Relaxed structures: GaAlN2

The amount of O in GaAlN2 was varied, by putting it in place of one N atom (next to 4 Al) in cells of 32 and 8 atoms. In each cell the atoms and the lattice relaxed.

O substituting for N (next to 4 Al) in GaAlN2 (P3m1), 6.25% O, relaxed in PBEsol (VASP):
{"group": "P3m1", "cell": {"a": 6.314, "c": 10.23}, "sites": [["Al", "1a", 0, 0, 0.7459], ["Al", "1b", "1/3", "2/3", 0.997], ["Al", "3d", 0.0012, 0.5006, 0.7512], ["Al", "3d", 0.3428, 0.1714, 0.9973], ["Ga", "1a", 0, 0, 0.2477], ["Ga", "1b", "1/3", "2/3", 0.502], ["Ga", "3d", 0.0005, 0.5002, 0.2472], ["Ga", "3d", 0.3344, 0.1672, 0.5019], ["N", "1a", 0, 0, 0.4395], ["N", "1b", "1/3", "2/3", 0.1819], ["N", "1b", "1/3", "2/3", 0.6952], ["N", "3d", 0.0005, 0.5003, 0.4385], ["N", "3d", 0.0014, 0.5007, 0.9376], ["N", "3d", 0.3329, 0.1665, 0.181], ["N", "3d", 0.3332, 0.1666, 0.6966], ["O", "1a", 0, 0, 0.9368]]}

O substituting for N (next to 4 Al) in GaAlN2 (P3m1), 25% O, spin-polarized, relaxed in PBEsol (VASP):
8
Lattice="-1.5814 2.739 0 -1.5814 -2.739 0 0 0 10.4229" pbc="T T T"
Al -1.581 0.913 0.061
N -1.581 0.913 1.971
Ga 0 0 2.621
N 0 0 4.6
Ga -1.581 0.913 5.222
N -1.581 0.913 7.223
Al 0 0 7.752
O 0 0 9.635
